Relaxed structures: LiFe6Ge4

Films of LiFe6Ge4 with (0001) faces were cut to different thicknesses. Each has the bulk's composition, and bare surfaces. The in-plane lattice was held at the bulk's, and all atoms relaxed.

LiFe6Ge4 (R-3m), spin-polarized, relaxed in PBEsol (Quantum ESPRESSO):
{"group": "R-3m", "cell": {"a": 4.961, "c": 19.153}, "sites": [["Fe", "18h", 0.0096, 0.5048, 0.105], ["Ge", "6c", 0, 0, 0.1267], ["Ge", "6c", 0, 0, 0.3316], ["Li", "3a", 0, 0, 0]]}

The (0001) surface of LiFe6Ge4 (R-3m), 6.4 Å film, spin-polarized, relaxed in PBEsol (Quantum ESPRESSO):
11
Lattice="4.9607 0 0 -2.4804 4.2961 0 0 0 17.8546" pbc="T T F"
Ge 0 2.864 6.365
Fe 1.24 0.716 6.957
Fe 3.721 0.716 6.957
Fe 2.48 2.864 6.957
Ge 0 0 8.927
Ge 2.48 1.432 8.927
Li 0 2.864 8.927
Fe 1.24 0.716 10.898
Fe 3.721 0.716 10.898
Fe 2.48 2.864 10.898
Ge 0 2.864 11.49

The (0001) surface of LiFe6Ge4 (R-3m), 12.8 Å film, spin-polarized, relaxed in PBEsol (Quantum ESPRESSO):
22
Lattice="4.9607 0 0 -2.4804 4.2961 0 0 0 24.239" pbc="T T F"
Ge 0 2.864 6.357
Fe 1.248 0.721 7.002
Fe 3.713 0.721 7.002
Fe 2.48 2.855 7.002
Ge 0 0 8.946
Li 0 2.864 8.856
Ge 2.48 1.432 8.979
Fe 1.208 0.698 10.965
Fe 3.752 0.698 10.965
Fe 2.48 2.901 10.965
Ge 0 2.864 11.323
Ge 2.48 1.432 12.916
Fe 0 1.395 13.274
Fe -1.272 3.598 13.274
Fe 1.272 3.598 13.274
Ge 0 0 15.293
Ge 0 2.864 15.26
Li 2.48 1.432 15.383
Fe 0 1.441 17.237
Fe -1.232 3.576 17.237
Fe 1.232 3.576 17.237
Ge 2.48 1.432 17.882

The (0001) surface of LiFe6Ge4 (R-3m), 19.2 Å film, spin-polarized, relaxed in PBEsol (Quantum ESPRESSO):
33
Lattice="4.9607 0 0 -2.4804 4.2961 0 0 0 30.6233" pbc="T T F"
Ge 0 2.864 6.386
Fe 1.249 0.721 7.019
Fe 3.712 0.721 7.019
Fe 2.48 2.854 7.019
Li 0 2.864 8.891
Ge 0 0 8.958
Ge 2.48 1.432 8.994
Fe 1.206 0.696 10.973
Fe 3.755 0.696 10.973
Fe 2.48 2.904 10.973
Ge 0 2.864 11.354
Ge 2.48 1.432 12.904
Fe 0 1.393 13.309
Fe -1.274 3.599 13.309
Fe 1.274 3.599 13.309
Ge 0 0 15.343
Li 2.48 1.432 15.312
Ge 0 2.864 15.281
Fe 0 1.471 17.314
Fe -1.207 3.561 17.314
Fe 1.207 3.561 17.314
Ge 2.48 1.432 17.719
Ge 0 0 19.27
Fe -1.206 2.168 19.651
Fe 1.206 2.168 19.651
Fe 0 4.257 19.651
Ge 2.48 1.432 21.629
Li 0 0 21.733
Ge 0 2.864 21.665
Fe 2.48 0.01 23.604
Fe 1.249 2.143 23.604
Fe 3.712 2.143 23.604
Ge 0 0 24.238
